Monoclinic Ge8SSe3Te4 from first principles

Ge8SSe3Te4 was modelled from Pb8SSe3Te4 (C2/m; itself made from Pb2SeTe by substitution) by replacing Pb by Ge.

We optimised the atoms and lattice with plane-wave PBEsol in our DFT code, keeping the symmetry. We then ran the hybrid HSE06@PBE (GPAW) on the result. For comparison we relaxed it with the machine-learned potential PET-MAD-S 1.6.

Computing times, on virtual CPUs of a shared Intel Xeon (Granite Rapids) server
Method | k-points | One run
PBEsol (our DFT code) | 5×5×6 | 3.9 min on 2 CPUs
HSE06@PBE (GPAW) | 3×3×3 | not given
PET-MAD-S 1.6 | n/a | under 1 s on 1 CPU
One run is the wall time to compute the 16-atom cell from scratch, at fixed geometry with those k-points, plus any analysis of its bands, orbitals and charges, which differs between methods.

A machine-learned potential finds that this structure, once disturbed, distorts and gains at least 23 meV per atom. Spin-orbit coupling is left out of the properties listed below, though the crystal holds Te. The formation energy's elemental references include the S8 molecule.

Property | Method and value
Band gap (eV) | PBEsol gives 0.06, HSE06@PBE gives 0.39
Formation energy (eV/atom) | PBEsol gives −0.155, PET-MAD-S 1.6 gives −0.057
Volume per atom (Å³) | PBEsol gives 23.22, PET-MAD-S 1.6 gives 24.22
Bulk modulus (GPa) | PET-MAD-S 1.6 gives 55

The PBEsol gap is so narrow that the bands may be crossed or inverted.

At 0 K, PET-MAD-S 1.6 finds it unstable, with imaginary vibration at the zone centre (down to 127i cm⁻¹).

The crystal is monoclinic (C2/m). Its primitive cell in POSCAR format:
Ge8SSe3Te4
1.0
6.9696 -4.0414 -0.0088
6.9696 4.0414 -0.0088
-2.3337 0 6.5982
S Se Te Ge
1 3 4 8
Direct
0 0 0.5
0.7509 0.2491 0
0.2491 0.7509 0
0.5 0.5 0.5
0.5 0 0.5
0 0.5 0.5
0.251 0.251 0.0063
0.749 0.749 0.9937
0.8705 0.3591 0.7407
0.1295 0.6409 0.2593
0.3591 0.8705 0.7407
0.6409 0.1295 0.2593
0.617 0.617 0.2432
0.8857 0.8857 0.7506
0.1143 0.1143 0.2494
0.383 0.383 0.7568